Relaxed structures: Nb4VC2N3

In Nb4VC2N3, every V atom was replaced by Ti, Ta or W. Each began in the structure of Nb4VC2N3, and the atoms and the lattice relaxed within its symmetry.

Nb4VC2N3 (P-6m2), relaxed in rSCAN (VASP):
{"group": "P-6m2", "cell": {"a": 2.972, "c": 14.154}, "sites": [["C", "2h", "1/3", "2/3", 0.4084], ["N", "1c", "1/3", "2/3", 0], ["N", "2h", "1/3", "2/3", 0.2018], ["Nb", "2i", "2/3", "1/3", 0.1021], ["Nb", "2i", "2/3", "1/3", 0.3077], ["V", "1f", "2/3", "1/3", 0.5]]}

Nb4TiC2N3 (P-6m2), spin-polarized, relaxed in rSCAN (VASP):
{"group": "P-6m2", "cell": {"a": 3.002, "c": 14.23}, "sites": [["C", "2h", "1/3", "2/3", 0.4021], ["N", "1c", "1/3", "2/3", 0], ["N", "2h", "1/3", "2/3", 0.1993], ["Nb", "2i", "2/3", "1/3", 0.1013], ["Nb", "2i", "2/3", "1/3", 0.3052], ["Ti", "1f", "2/3", "1/3", 0.5]]}

Nb4TaC2N3 (P-6m2), relaxed in PBE (VASP):
{"group": "P-6m2", "cell": {"a": 2.998, "c": 14.365}, "sites": [["C", "2h", "1/3", "2/3", 0.3977], ["N", "1c", "1/3", "2/3", 0], ["N", "2h", "1/3", "2/3", 0.1967], ["Nb", "2i", "2/3", "1/3", 0.0998], ["Nb", "2i", "2/3", "1/3", 0.3005], ["Ta", "1f", "2/3", "1/3", 0.5]]}

Nb4TaC2N3 (P-6m2), relaxed in rSCAN (VASP):
{"group": "P-6m2", "cell": {"a": 3.004, "c": 14.394}, "sites": [["C", "2h", "1/3", "2/3", 0.3991], ["N", "1c", "1/3", "2/3", 0], ["N", "2h", "1/3", "2/3", 0.1973], ["Nb", "2i", "2/3", "1/3", 0.1001], ["Nb", "2i", "2/3", "1/3", 0.3013], ["Ta", "1f", "2/3", "1/3", 0.5]]}

Nb4WC2N3 (P-6m2), relaxed in rSCAN (VASP):
{"group": "P-6m2", "cell": {"a": 2.973, "c": 14.383}, "sites": [["C", "2h", "1/3", "2/3", 0.4047], ["N", "1c", "1/3", "2/3", 0], ["N", "2h", "1/3", "2/3", 0.1989], ["Nb", "2i", "2/3", "1/3", 0.1004], ["Nb", "2i", "2/3", "1/3", 0.3023], ["W", "1f", "2/3", "1/3", 0.5]]}
